Relaxed structures: YScZn6

One point defect at a time was put into YScZn6: Y-on-Sc antisite; Zn vacancy (next to 2 Sc, 4 Y and 8 Zn). The perfect cell has 32 atoms. Its lattice was held, and the atoms relaxed.

YScZn6 (P4/mmm), relaxed in r2SCAN+SOC:
{"group": "P4/mmm", "cell": {"a": 4.531, "c": 6.495}, "sites": [["Sc", "1d", 0.5, 0.5, 0.5], ["Y", "1a", 0, 0, 0], ["Zn", "1b", 0, 0, 0.5], ["Zn", "1c", 0.5, 0.5, 0], ["Zn", "4i", 0, 0.5, 0.2658]]}

A neutral Y-on-Sc antisite in YScZn6 (P4/mmm), 32-atom cell, relaxed in r2SCAN:
{"group": "I4/mmm", "cell": {"a": 9.056, "c": 13.007}, "sites": [["Sc", "2a", 0, 0, 0], ["Sc", "4c", 0, 0.5, 0], ["Y", "2b", 0, 0, 0.5], ["Y", "8f", 0.25, 0.25, 0.25], ["Zn", "4d", 0, 0.5, 0.25], ["Zn", "4e", 0, 0, 0.2482], ["Zn", "8h", 0.2491, 0.2491, 0], ["Zn", "16n", 0, 0.2495, 0.1168], ["Zn", "16n", 0, 0.2587, 0.379]]}

A neutral Y-on-Sc antisite in YScZn6 (P4/mmm), 32-atom cell, relaxed in PBEsol:
{"group": "I4/mmm", "cell": {"a": 8.99, "c": 12.895}, "sites": [["Sc", "2a", 0, 0, 0], ["Sc", "4c", 0, 0.5, 0], ["Y", "2b", 0, 0, 0.5], ["Y", "8f", 0.25, 0.25, 0.25], ["Zn", "4d", 0, 0.5, 0.25], ["Zn", "4e", 0, 0, 0.2485], ["Zn", "8h", 0.2493, 0.2493, 0], ["Zn", "16n", 0, 0.2495, 0.1172], ["Zn", "16n", 0, 0.2584, 0.3788]]}

A neutral Y-on-Sc antisite in YScZn6 (P4/mmm), 32-atom cell, relaxed in r2SCAN+SOC:
{"group": "I4/mmm", "cell": {"a": 9.062, "c": 12.99}, "sites": [["Sc", "2a", 0, 0, 0], ["Sc", "4c", 0, 0.5, 0], ["Y", "2b", 0, 0, 0.5], ["Y", "8f", 0.25, 0.25, 0.25], ["Zn", "4d", 0, 0.5, 0.25], ["Zn", "4e", 0, 0, 0.2481], ["Zn", "8h", 0.2491, 0.2491, 0], ["Zn", "16n", 0, 0.2495, 0.1168], ["Zn", "16n", 0, 0.2587, 0.379]]}

A neutral Zn vacancy (next to 2 Sc, 4 Y and 8 Zn) in YScZn6 (P4/mmm), 32-atom cell, relaxed in r2SCAN:
{"group": "I4/mmm", "cell": {"a": 9.056, "c": 13.007}, "sites": [["Sc", "4d", 0, 0.5, 0.25], ["Sc", "4e", 0, 0, 0.2415], ["Y", "8h", 0.2487, 0.2487, 0.5], ["Zn", "2a", 0, 0, 0], ["Zn", "4c", 0, 0.5, 0], ["Zn", "8f", 0.25, 0.25, 0.25], ["Zn", "16n", 0, 0.2418, 0.366], ["Zn", "16n", 0, 0.2541, 0.1307]]}

A neutral Zn vacancy (next to 2 Sc, 4 Y and 8 Zn) in YScZn6 (P4/mmm), 32-atom cell, relaxed in PBEsol:
{"group": "I4/mmm", "cell": {"a": 8.99, "c": 12.895}, "sites": [["Sc", "4d", 0, 0.5, 0.25], ["Sc", "4e", 0, 0, 0.2412], ["Y", "8h", 0.2496, 0.2496, 0.5], ["Zn", "2a", 0, 0, 0], ["Zn", "4c", 0, 0.5, 0], ["Zn", "8f", 0.25, 0.25, 0.25], ["Zn", "16n", 0, 0.2411, 0.3671], ["Zn", "16n", 0, 0.2542, 0.1307]]}

A neutral Zn vacancy (next to 2 Sc, 4 Y and 8 Zn) in YScZn6 (P4/mmm), 32-atom cell, relaxed in r2SCAN+SOC:
{"group": "I4/mmm", "cell": {"a": 9.062, "c": 12.99}, "sites": [["Sc", "4d", 0, 0.5, 0.25], ["Sc", "4e", 0, 0, 0.2416], ["Y", "8h", 0.2488, 0.2488, 0.5], ["Zn", "2a", 0, 0, 0], ["Zn", "4c", 0, 0.5, 0], ["Zn", "8f", 0.25, 0.25, 0.25], ["Zn", "16n", 0, 0.2419, 0.3661], ["Zn", "16n", 0, 0.254, 0.1308]]}
